Relaxed structures: NdCd

Biaxial strain was applied to NdCd in the (110) plane. Positive strain is tensile. The atoms and the rest of the lattice relaxed, so that the only stress is the imposed one.

NdCd (Pm-3m), spin-polarized, relaxed in LAK (VASP):
{"group": "Pm-3m", "cell": {"a": 4.041}, "sites": [["Cd", "1b", 0.5, 0.5, 0.5], ["Nd", "1a", 0, 0, 0]]}

NdCd (Pm-3m), -1% biaxial strain in the (110) plane, spin-polarized, relaxed in PBEsol (VASP):
{"group": "Cmmm", "cell": {"a": 5.327, "b": 5.412, "c": 3.767}, "sites": [["Cd", "2c", 0, 0.5, 0.5], ["Nd", "2a", 0, 0, 0]]}

NdCd (Pm-3m), -1% biaxial strain in the (110) plane, spin-polarized, relaxed in LAK (VASP):
{"group": "Cmmm", "cell": {"a": 5.659, "b": 5.748, "c": 4.001}, "sites": [["Cd", "2c", 0, 0.5, 0.5], ["Nd", "2a", 0, 0, 0]]}

NdCd (Pm-3m), +1% biaxial strain in the (110) plane, spin-polarized, relaxed in PBEsol (VASP):
{"group": "Cmmm", "cell": {"a": 5.352, "b": 5.435, "c": 3.843}, "sites": [["Cd", "2c", 0, 0.5, 0.5], ["Nd", "2a", 0, 0, 0]]}

NdCd (Pm-3m), +1% biaxial strain in the (110) plane, spin-polarized, relaxed in LAK (VASP):
{"group": "Cmmm", "cell": {"a": 5.679, "b": 5.773, "c": 4.082}, "sites": [["Cd", "2c", 0, 0.5, 0.5], ["Nd", "2a", 0, 0, 0]]}

NdCd (Pm-3m), +2% biaxial strain in the (110) plane, spin-polarized, relaxed in PBEsol (VASP):
{"group": "Cmmm", "cell": {"a": 5.323, "b": 5.489, "c": 3.881}, "sites": [["Cd", "2c", 0, 0.5, 0.5], ["Nd", "2a", 0, 0, 0]]}

NdCd (Pm-3m), +2% biaxial strain in the (110) plane, spin-polarized, relaxed in LAK (VASP):
{"group": "Cmmm", "cell": {"a": 5.64, "b": 5.83, "c": 4.123}, "sites": [["Cd", "2c", 0, 0.5, 0.5], ["Nd", "2a", 0, 0, 0]]}

NdCd (Pm-3m), +2% biaxial strain in the (110) plane, other dimensions held, spin-polarized, relaxed in PBEsol (VASP):
{"group": "Cmmm", "cell": {"a": 5.381, "b": 5.489, "c": 3.881}, "sites": [["Cd", "2c", 0, 0.5, 0.5], ["Nd", "2a", 0, 0, 0]]}

NdCd (Pm-3m), +2% biaxial strain in the (110) plane, other dimensions held, spin-polarized, relaxed in LAK (VASP):
{"group": "Cmmm", "cell": {"a": 5.716, "b": 5.83, "c": 4.123}, "sites": [["Cd", "2c", 0, 0.5, 0.5], ["Nd", "2a", 0, 0, 0]]}
